Trigonal VWTi2N4 from first principles

This crystal was derived from VWMo2N4 (P3m1; itself made from MoN by substitution) by replacing Mo by Ti.

We optimised the atoms and lattice with plane-wave PBE in VASP, keeping the symmetry. We then ran r2SCAN (VASP) on the result. For comparison we relaxed it with the machine-learned potential MACE-MPA-0.

Computing times, on virtual CPUs of a shared server
Method | k-points | One run
PBE (VASP) | 16×16×4 | 9 min on 2 CPUs
r2SCAN (VASP) | 16×16×4 | 9.3 min on 4 CPUs
MACE-MPA-0 | n/a | under 1 s on 1 CPU
One run is the wall time to compute the 8-atom cell from scratch, at fixed geometry with those k-points, plus any analysis of its bands, orbitals and charges, which differs between methods.

The density of states is a broadened average over interpolated bands, and can be 20% or more from the value at the Fermi level itself. The spins were started parallel, and another order may lie lower.

The crystal is trigonal (P3m1). Its primitive cell in extended XYZ format, in Å:
8
Lattice="1.4264 -2.4706 0 -2.8528 0 0 0 0 -10.9373" pbc="T T T"
N -1.426 -0.824 -6.766
N 0 -1.647 -4.077
N 0 -1.647 -1.492
N -1.426 -0.824 -9.54
V 0 0 -2.788
Ti 0 0 -8.141
Ti 0 0 -5.452
W 0 0 -0.025

Property | Method and value
Formation energy (eV/atom) | PBE gives −1.072, MACE-MPA-0 gives −1.062
Spin moment per atom (μB) | PBE gives 0.07, r2SCAN gives 0.10
Volume per atom (Å³) | PBE gives 9.64, MACE-MPA-0 gives 9.60
Bulk modulus (GPa) | MACE-MPA-0 gives 351
Density of states at E_F (states/eV per atom) | PBE gives 0.47, r2SCAN gives 0.32

It has no band gap in PBE.

At 0 K, MACE-MPA-0 finds no imaginary vibration in a supercell of 32 atoms.